Relaxed structures: Cd3Sn3S4Se2

In Cd3Sn3S4Se2, every Sn atom was replaced by Mg or Zn. Each began in the structure of Cd3Sn3S4Se2, and the atoms and the lattice relaxed within its symmetry.

Cd3Sn3S4Se2 (C2/m), relaxed in HSE06 (VASP):
{"group": "C2/m", "cell": {"a": 17.651, "b": 4.06, "c": 8.062, "beta": 102.34}, "sites": [["Cd", "2c", 0, 0, 0.5], ["Cd", "4i", 0.1686, 0.5, 0.8437], ["S", "4i", 0.0018, 0.5, 0.2557], ["S", "4i", 0.1689, 0, 0.0691], ["Se", "4i", 0.158, 0, 0.594], ["Sn", "2a", 0, 0, 0], ["Sn", "4i", 0.16, 0.5, 0.3261]]}

Cd3Sn3S4Se2 (C2/m), relaxed in PBEsol+D3 (SIESTA):
{"group": "C2/m", "cell": {"a": 17.264, "b": 4.012, "c": 7.906, "beta": 101.98}, "sites": [["Cd", "2c", 0, 0, 0.5], ["Cd", "4i", 0.1665, 0.5, 0.8427], ["S", "4i", 0.0046, 0.5, 0.7409], ["S", "4i", 0.171, 0, 0.0695], ["Se", "4i", 0.162, 0, 0.5946], ["Sn", "2a", 0, 0, 0], ["Sn", "4i", 0.163, 0.5, 0.324]]}

Cd3Mg3S4Se2 (C2/m), relaxed in PBEsol (VASP):
{"group": "C2/m", "cell": {"a": 16.591, "b": 3.809, "c": 7.624, "beta": 103.09}, "sites": [["Cd", "2c", 0, 0, 0.5], ["Cd", "4i", 0.1655, 0.5, 0.8388], ["Mg", "2a", 0, 0, 0], ["Mg", "4i", 0.1609, 0.5, 0.3165], ["S", "4i", 0.0025, 0.5, 0.2386], ["S", "4i", 0.1641, 0, 0.0867], ["Se", "4i", 0.1684, 0, 0.5775]]}

Cd3Mg3S4Se2 (C2/m), relaxed in r2SCAN (VASP):
{"group": "C2/m", "cell": {"a": 16.717, "b": 3.83, "c": 7.678, "beta": 103.28}, "sites": [["Cd", "2c", 0, 0, 0.5], ["Cd", "4i", 0.1653, 0.5, 0.8389], ["Mg", "2a", 0, 0, 0], ["Mg", "4i", 0.1612, 0.5, 0.3174], ["S", "4i", 0.0032, 0.5, 0.238], ["S", "4i", 0.1634, 0, 0.0879], ["Se", "4i", 0.1686, 0, 0.5774]]}

Cd3Mg3S4Se2 (C2/m), relaxed in PBEsol+D3 (SIESTA):
{"group": "C2/m", "cell": {"a": 16.508, "b": 3.801, "c": 7.573, "beta": 102.87}, "sites": [["Cd", "2c", 0, 0, 0.5], ["Cd", "4i", 0.1655, 0.5, 0.8422], ["Mg", "2a", 0, 0, 0], ["Mg", "4i", 0.1618, 0.5, 0.3203], ["S", "4i", 0.002, 0.5, 0.2411], ["S", "4i", 0.1646, 0, 0.0871], ["Se", "4i", 0.1686, 0, 0.5806]]}

Cd3Zn3S4Se2 (C2/m), unstable to distortion according to a learned potential, relaxed in PBEsol (VASP):
{"group": "C2/m", "cell": {"a": 16.643, "b": 3.675, "c": 7.59, "beta": 101.66}, "sites": [["Cd", "2c", 0, 0, 0.5], ["Cd", "4i", 0.1684, 0.5, 0.8295], ["S", "4i", 0.0036, 0.5, 0.7848], ["S", "4i", 0.1705, 0, 0.1], ["Se", "4i", 0.1604, 0, 0.5482], ["Zn", "2a", 0, 0, 0], ["Zn", "4i", 0.1471, 0.5, 0.301]]}

Cd3Zn3S4Se2 (C2/m), unstable to distortion according to a learned potential, relaxed in r2SCAN (VASP):
{"group": "C2/m", "cell": {"a": 16.952, "b": 3.699, "c": 7.635, "beta": 101.59}, "sites": [["Cd", "2c", 0, 0, 0.5], ["Cd", "4i", 0.1692, 0.5, 0.8298], ["S", "4i", 0.003, 0.5, 0.7846], ["S", "4i", 0.1705, 0, 0.1], ["Se", "4i", 0.1586, 0, 0.5489], ["Zn", "2a", 0, 0, 0], ["Zn", "4i", 0.1449, 0.5, 0.3004]]}

Cd3Zn3S4Se2 (C2/m), unstable to distortion according to a learned potential, relaxed in PBEsol+D3 (SIESTA):
{"group": "C2/m", "cell": {"a": 16.276, "b": 3.657, "c": 7.528, "beta": 102.99}, "sites": [["Cd", "2c", 0, 0, 0.5], ["Cd", "4i", 0.1663, 0.5, 0.8361], ["S", "4i", 0.0001, 0.5, 0.222], ["S", "4i", 0.168, 0, 0.0991], ["Se", "4i", 0.1657, 0, 0.5582], ["Zn", "2a", 0, 0, 0], ["Zn", "4i", 0.1579, 0.5, 0.3119]]}

Cd3Zn3S4Se2 (C2/m), held on the lattice of Cd3Sn3S4Se2, relaxed in HSE06 (VASP):
{"group": "C2/m", "cell": {"a": 17.654, "b": 4.06, "c": 8.061, "beta": 102.33}, "sites": [["Cd", "2c", 0, 0, 0.5], ["Cd", "4i", 0.2323, 0.5, 0.6871], ["S", "4i", 0.0027, 0.5, 0.2037], ["S", "4i", 0.1694, 0, 0.0398], ["Se", "4i", 0.1529, 0, 0.5334], ["Zn", "2a", 0, 0, 0], ["Zn", "4i", 0.1075, 0.5, 0.0485]]}

Cd3Zn3S4Se2 (C2/m), held on the lattice of Cd3Sn3S4Se2, relaxed in PBEsol (VASP):
{"group": "C2/m", "cell": {"a": 17.365, "b": 4.029, "c": 7.961, "beta": 102.1}, "sites": [["Cd", "2c", 0, 0, 0.5], ["Cd", "4i", 0.2349, 0.5, 0.6904], ["S", "4i", 0.0053, 0.5, 0.2088], ["S", "4i", 0.1705, 0, 0.0285], ["Se", "4i", 0.1542, 0, 0.5322], ["Zn", "2a", 0, 0, 0], ["Zn", "4i", 0.1066, 0.5, 0.0376]]}

Cd3Zn3S4Se2 (C2/m), held on the lattice of Cd3Sn3S4Se2, relaxed in r2SCAN (VASP):
{"group": "C2/m", "cell": {"a": 17.617, "b": 4.061, "c": 8.067, "beta": 102.43}, "sites": [["Cd", "2c", 0, 0, 0.5], ["Cd", "4i", 0.2337, 0.5, 0.6886], ["S", "4i", 0.0038, 0.5, 0.2058], ["S", "4i", 0.1684, 0, 0.036], ["Se", "4i", 0.1534, 0, 0.5336], ["Zn", "2a", 0, 0, 0], ["Zn", "4i", 0.1061, 0.5, 0.0428]]}

Cd3Zn3S4Se2 (C2/m), held on the lattice of Cd3Sn3S4Se2, relaxed in PBEsol+D3 (SIESTA):
{"group": "C2/m", "cell": {"a": 17.26, "b": 4.012, "c": 7.905, "beta": 102.01}, "sites": [["Cd", "2c", 0, 0, 0.5], ["Cd", "4i", 0.2193, 0.5, 0.7029], ["S", "4i", 0.0005, 0.5, 0.7929], ["S", "4i", 0.1724, 0, 0.0325], ["Se", "4i", 0.1525, 0, 0.5165], ["Zn", "2a", 0, 0, 0], ["Zn", "4i", 0.1092, 0.5, 0.0664]]}
